Relaxed structures: Sr2AlTaO6

A uniaxial stress strained Sr2AlTaO6 along [100]. Positive strain is tensile. Indices refer to the conventional cell of the ordered crystal (P4/mmm). The atoms and the rest of the lattice relaxed, so that the only stress is the imposed one.

Sr2AlTaO6 (P4/mmm), -1% uniaxial strain along [100], relaxed in PBEsol (Quantum ESPRESSO):
{"group": "Pmmm", "cell": {"a": 3.882, "b": 3.928, "c": 7.814}, "sites": [["Al", "1h", 0.5, 0.5, 0.5], ["O", "1b", 0.5, 0, 0], ["O", "1d", 0.5, 0, 0.5], ["O", "1e", 0, 0.5, 0], ["O", "1g", 0, 0.5, 0.5], ["O", "2t", 0.5, 0.5, 0.251], ["Sr", "2q", 0, 0, 0.2843], ["Ta", "1f", 0.5, 0.5, 0]]}

Sr2AlTaO6 (P4/mmm), -0.5% uniaxial strain along [100], relaxed in PBEsol (Quantum ESPRESSO):
{"group": "Pmmm", "cell": {"a": 3.902, "b": 3.925, "c": 7.803}, "sites": [["Al", "1h", 0.5, 0.5, 0.5], ["O", "1b", 0.5, 0, 0], ["O", "1d", 0.5, 0, 0.5], ["O", "1e", 0, 0.5, 0], ["O", "1g", 0, 0.5, 0.5], ["O", "2t", 0.5, 0.5, 0.2512], ["Sr", "2q", 0, 0, 0.2843], ["Ta", "1f", 0.5, 0.5, 0]]}

Sr2AlTaO6 (P4/mmm), +0.5% uniaxial strain along [100], relaxed in PBEsol (Quantum ESPRESSO):
{"group": "Pmmm", "cell": {"a": 3.918, "b": 3.941, "c": 7.782}, "sites": [["Al", "1h", 0.5, 0.5, 0.5], ["O", "1b", 0.5, 0, 0], ["O", "1d", 0.5, 0, 0.5], ["O", "1e", 0, 0.5, 0], ["O", "1g", 0, 0.5, 0.5], ["O", "2t", 0.5, 0.5, 0.2515], ["Sr", "2q", 0, 0, 0.2842], ["Ta", "1f", 0.5, 0.5, 0]]}

Sr2AlTaO6 (P4/mmm), +1% uniaxial strain along [100], relaxed in PBEsol (Quantum ESPRESSO):
{"group": "Pmmm", "cell": {"a": 3.914, "b": 3.96, "c": 7.771}, "sites": [["Al", "1h", 0.5, 0.5, 0.5], ["O", "1b", 0.5, 0, 0], ["O", "1d", 0.5, 0, 0.5], ["O", "1e", 0, 0.5, 0], ["O", "1g", 0, 0.5, 0.5], ["O", "2t", 0.5, 0.5, 0.2516], ["Sr", "2q", 0, 0, 0.2842], ["Ta", "1f", 0.5, 0.5, 0]]}

Sr2AlTaO6 (P4/mmm), +1% uniaxial strain along [100], other dimensions held, relaxed in PBEsol (Quantum ESPRESSO):
{"group": "Pmmm", "cell": {"a": 3.921, "b": 3.96, "c": 7.792}, "sites": [["Al", "1h", 0.5, 0.5, 0.5], ["O", "1b", 0.5, 0, 0], ["O", "1d", 0.5, 0, 0.5], ["O", "1e", 0, 0.5, 0], ["O", "1g", 0, 0.5, 0.5], ["O", "2t", 0.5, 0.5, 0.2513], ["Sr", "2q", 0, 0, 0.2843], ["Ta", "1f", 0.5, 0.5, 0]]}
